Crystal record: Ta2V3N5 (P-6m2)

This crystal was modelled from Ta2W3N5 (P-6m2; itself made from WN by substitution) by replacing W by V.

r2SCAN: meta-GGA DFT, gave the structure
PBEsol: plane-wave DFT, relaxed for itself
PET-OMat-S: machine-learned potential, relaxed for itself

Computing times, on virtual CPUs of a shared AMD EPYC server
Method | k-points | One run
r2SCAN | 13×13×2 | 50 s on 1 CPU
PBEsol | 13×13×2 | 34 s on 1 CPU
r2SCAN+D3(BJ)-ATM | 13×13×2 | 26 s on 1 CPU
HSE06 | 12×12×2 | 38 s on 4 CPUs
PET-OMat-S | n/a | under 1 s on 1 CPU
PBEsol+DMFT (w2dynamics) | 20×20×4 | not given
One run is the wall time to compute the 10-atom cell from scratch, at fixed geometry with those k-points, plus any analysis of its bands, orbitals and charges, which differs between methods. DMFT's k-points and times are for primitive cells, which can have fewer atoms, and one run covers its bands and all the iterations of its loop.

The density of states is a broadened average over interpolated bands, and can be 20% or more from the value at the Fermi level itself.

The crystal is hexagonal (P-6m2). Its primitive cell in JSON:
{"lattice_angstrom": [[2.831, 0.0, 0.0], [-1.4155, 2.4517, 0.0], [0.0, 0.0, 13.6687]], "species": ["N", "N", "N", "N", "N", "Ta", "Ta", "V", "V", "V"], "fractional": [[0.6667, 0.3333, 0.9047], [0.6667, 0.3333, 0.0953], [0.6667, 0.3333, 0.309], [0.6667, 0.3333, 0.5], [0.6667, 0.3333, 0.691], [0.0, 0.0, 0.2023], [0.0, 0.0, 0.7977], [0.0, 0.0, 0.0], [0.0, 0.0, 0.4048], [0.0, 0.0, 0.5952]]}

At 0 K, PBEsol finds no imaginary vibration in a supercell of 500 atoms.

Property | r2SCAN | PBEsol | PET-OMat-S
Formation energy (eV/atom) | −1.286 | −1.296 | −1.163
Volume per atom (Å³) | 9.49 | 9.34 | 9.60
Bulk modulus (GPa) | n/a | 351 | 333
Density of states at E_F (states/eV per atom) | 0.07 | 0.11 | n/a
Shear modulus (GPa) | n/a | 258 | 231
Debye temperature from elasticity (K) | n/a | 778 | 740
Highest phonon at Γ (cm⁻¹) | n/a | 659 | 638

It has no band gap in r2SCAN, and the states at the Fermi level are mainly V d and Ta d. It has none in HSE06 either. Dynamical mean-field theory (PBEsol+DMFT in w2dynamics; U = 5.8 eV and J = 0.64 eV on V d; a static U of 6 eV on N p) describes the paramagnet at 600 K. Such results depend on U and J, and some true Mott insulators stay metals. The paramagnet is a Fermi liquid. It has a mass enhancement of 1.2 and no large unscreened d moment.